Relaxed structures: LaIr2

One point defect at a time was put into LaIr2: La vacancy; Ir vacancy. The perfect cell has 24 atoms. Its lattice was held, and the atoms relaxed.

A neutral La vacancy in LaIr2 (Fd-3m), 24-atom cell, relaxed in PBE (GPAW):
{"group": "P-43m", "cell": {"a": 7.736}, "sites": [["Ir", "4e", 0.3771, 0.3771, 0.6229], ["Ir", "12i", 0.1305, 0.1305, 0.6178], ["La", "3c", 0, 0.5, 0.5], ["La", "4e", 0.2178, 0.2178, 0.2178]]}
